Relaxed structures: Au2AgSn

Films of Au2AgSn with (11-20) faces were cut to different thicknesses. Each has the bulk's composition, and bare surfaces. The in-plane lattice was held at the bulk's, and all atoms relaxed.

The (11-20) surface of Au2AgSn (P-6m2), 4.2 Å film, relaxed in LDA (GPAW):
8
Lattice="5.6011 0 0 0 7.1327 0 0 0 15.0777" pbc="T T F"
Au 1.387 3.61 6.399
Au 4.214 3.61 6.399
Sn 0 1.251 6.659
Ag 2.801 5.794 6.905
Ag 2.801 2.227 8.173
Sn 0 4.818 8.419
Au 1.387 0.044 8.679
Au 4.214 0.044 8.679

The (11-20) surface of Au2AgSn (P-6m2), 6.2 Å film, relaxed in LDA (GPAW):
12
Lattice="5.6011 0 0 0 7.1327 0 0 0 17.1555" pbc="T T F"
Sn 0 1.192 6.474
Au 1.403 3.53 6.534
Au 4.198 3.53 6.534
Ag 2.801 5.807 6.792
Au 1.409 0.136 8.578
Au 4.192 0.136 8.578
Ag 2.801 2.438 8.578
Sn 0 4.838 8.578
Ag 2.801 5.807 10.363
Au 1.403 3.53 10.621
Au 4.198 3.53 10.621
Sn 0 1.192 10.681

The (11-20) surface of Au2AgSn (P-6m2), 8.3 Å film, relaxed in LDA (GPAW):
16
Lattice="5.6011 0 0 0 7.1327 0 0 0 19.2332" pbc="T T F"
Sn 0 1.781 6.006
Ag 2.801 5.35 6.669
Au 1.427 0.323 7.834
Au 4.174 0.323 7.834
Au 1.427 3.245 7.831
Au 4.174 3.245 7.831
Sn 0 5.347 8.995
Ag 2.801 5.351 9.376
Ag 2.801 1.785 9.857
Sn 0 1.781 10.238
Au 1.427 3.889 11.399
Au 4.174 3.889 11.399
Au 1.427 6.811 11.403
Au 4.174 6.811 11.403
Ag 2.801 1.783 12.564
Sn 0 5.348 13.227
